Relaxed structures: TiGaSb

Films of TiGaSb with (100) faces were cut to different thicknesses. Each has the bulk's composition, and bare surfaces. Indices refer to the conventional cell of the ordered crystal (Fdd2). The in-plane lattice was held at the bulk's, and all atoms relaxed.

The (100) surface of TiGaSb (Fdd2), 3.9 Å film, relaxed in PBEsol (Quantum ESPRESSO):
9
Lattice="6.403 -0.0002 0 -0.2075 6.3997 0 0 0 15.6301" pbc="T T F"
Sb 3.396 0.407 6.16
Ga 6.047 3.207 6.642
Ti 1.367 5.026 7.279
Ti 1.517 1.567 7.815
Sb 3.407 3.519 7.815
Ga 5.41 5.588 7.815
Ti 4.979 1.529 8.351
Ga 3.009 6.147 8.988
Sb 0.297 3.407 9.47

The (100) surface of TiGaSb (Fdd2), 5.3 Å film, relaxed in PBEsol (Quantum ESPRESSO):
12
Lattice="6.403 -0.0002 0 -0.2075 6.3997 0 0 0 16.9452" pbc="T T F"
Sb 3.526 0.005 6.669
Sb 3.419 3.205 6.676
Ga 6.026 3.182 7.084
Ga 5.921 6.38 7.066
Ti 1.5 1.604 7.986
Ti 1.397 4.821 7.985
Ti 4.701 1.604 8.959
Ti 4.598 4.821 8.96
Ga 2.824 3.182 9.861
Ga 2.719 6.38 9.879
Sb 0.324 0.005 10.276
Sb 0.218 3.205 10.269

The (100) surface of TiGaSb (Fdd2), 6.6 Å film, relaxed in PBEsol (Quantum ESPRESSO):
15
Lattice="6.403 -0.0002 0 -0.2075 6.3997 0 0 0 18.2602" pbc="T T F"
Sb 3.563 0.474 6.322
Ga 5.975 2.51 6.602
Ti 1.446 4.83 6.726
Sb 3.649 3.604 7.704
Ga 5.785 6.15 7.65
Ti 1.65 1.562 8.014
Ti 4.551 1.394 9.13
Sb 0.429 3.75 9.13
Ga 2.459 5.847 9.13
Ti 4.605 4.9 10.246
Sb 0.386 0.564 10.557
Ga 2.861 2.781 10.61
Ti 1.476 4.802 11.534
Ga 5.62 2.853 11.658
Sb 3.664 0.376 11.939

The (100) surface of TiGaSb (Fdd2), 7.9 Å film, relaxed in PBEsol (Quantum ESPRESSO):
18
Lattice="6.403 -0.0002 0 -0.2075 6.3997 0 0 0 19.5753" pbc="T T F"
Sb 3.54 0.485 6.305
Ga 5.989 2.722 6.602
Ti 1.433 4.858 6.747
Ga 5.713 6.175 7.516
Sb 3.575 3.537 7.612
Ti 1.565 1.515 7.938
Ti 4.655 1.53 9.119
Ga 2.595 5.854 9.078
Sb 0.365 3.722 9.167
Sb 0.469 0.522 10.408
Ga 2.698 2.654 10.497
Ti 4.551 4.73 10.456
Ti 1.461 4.714 11.637
Sb 3.678 0.337 11.963
Ga 5.816 2.975 12.059
Ti 1.537 1.659 12.828
Ga 5.885 5.922 12.973
Sb 3.436 3.685 13.27
